Crystal record: CoB2O4F (P32)

The starting structure is that of BiB2O4F (P32), with Bi replaced by Co.

Method
VASP relaxed the atoms and the lattice in PBE+U, with PBE PAW potentials (B, O, F, Co), a 520 eV cutoff, Gaussian smearing of 0.05 eV, U = 3.32 eV on Co d and 4×4×4 k-points along the computed cell's own vectors. r2SCAN was run once at that geometry, with no U, from the same starting spins. The spins are collinear and spin–orbit coupling is left out, so no moment has an orbital part. An atom's moment is the part within a sphere round it, so the atoms' moments needn't add up to the cell's. In a test, such moments on V to Ni lay typically 0.2 to 0.4 μB from measured ordered moments. In a test, a search of spin orders like the one below ended with antiparallel spins for three in four known antiferromagnets, and with parallel ones for seven in eight ferromagnets.

Computing times, on virtual CPUs of a shared Intel Xeon server
Method | k-points | Work | Runs | Total CPU time
PBE+U (VASP) | 4×4×4 | 1 cell of 24 atoms, relaxed | 14 | 17 h
r2SCAN (VASP) | 4×4×4 | 1 cell of 24 atoms, fixed geometry | 1 | 1.6 h
A total includes any relaxation, mostly from another method's geometry, and further runs for band edges, spin states, other properties or references, whose cells and meshes can differ.

The atoms moved far, or the cell changed much in shape, as it relaxed. So its bonds may not be those of the starting structure. The PBE+U formation energy is against the pure elements, each relaxed by the same method but with no U on Co. It includes the fitted corrections of Wang et al. (2021) that the Materials Project uses: −0.687 eV for each O, −0.462 eV for each F and −1.638 eV for each Co. In a test on known compounds, such values lay typically 0.05 eV per atom from measured enthalpies, and over 0.18 in one case of ten. It doesn't show whether the crystal is stable against other compounds.

Structure
The crystal is trigonal, P32 (No. 145), with a = 6.768 Å, c = 6.251 Å. These and the sites are of the conventional cell, and the computed one has 24 atoms.

Element | Site | Position | Spin moment in PBE+U (μB) | Spin moment in r2SCAN (μB)
B | 3a | 0.5266, 0.2366, 0.1123 | 0.00 | 0.00
B | 3a | 0.2770, 0.3205, 0.3394 | 0.00 | 0.00
O | 3a | 0.3113, 0.1863, 0.1843 | 0.00 | 0.02
O | 3a | 0.5849, 0.0536, 0.1733 | −0.02 | 0.01
O | 3a | 0.7156, 0.4587, 0.2087 | 0.01 | 0.03
O | 3a | 0.0902, 0.1819, 0.4960 | 0.03 | 0.08
F | 3a | 0.2374, 0.4854, 0.2498 | −0.01 | 0.00
Co | 3a | 0.2830, 0.2024, 0.7123 | 1.95 | 1.83

Results
Net spin moment of the 24-atom cell: PBE+U gives 6.00 μB, r2SCAN gives 6.00 μB
Formation energy: PBE+U gives −2.298 eV/atom
Volume: PBE+U gives 10.33 Å³ per atom

In PBE+U the state given has parallel spins, and a gap at the computed k-points. Its spins started with sizes of 4 μB on Co. The crystal was first relaxed from a start with parallel spins, and one other pattern of signs was then tried at that geometry. The first state is the one given. The other had antiparallel spins that don't cancel, with a net moment of 4.00 μB for this cell, and lay 362 meV per atom of Co above it. An order that wasn't tried may lie lower. The relaxation kept the symmetry of the atoms and their starting spins. Any distortions of under 0.02 Å were then averaged out.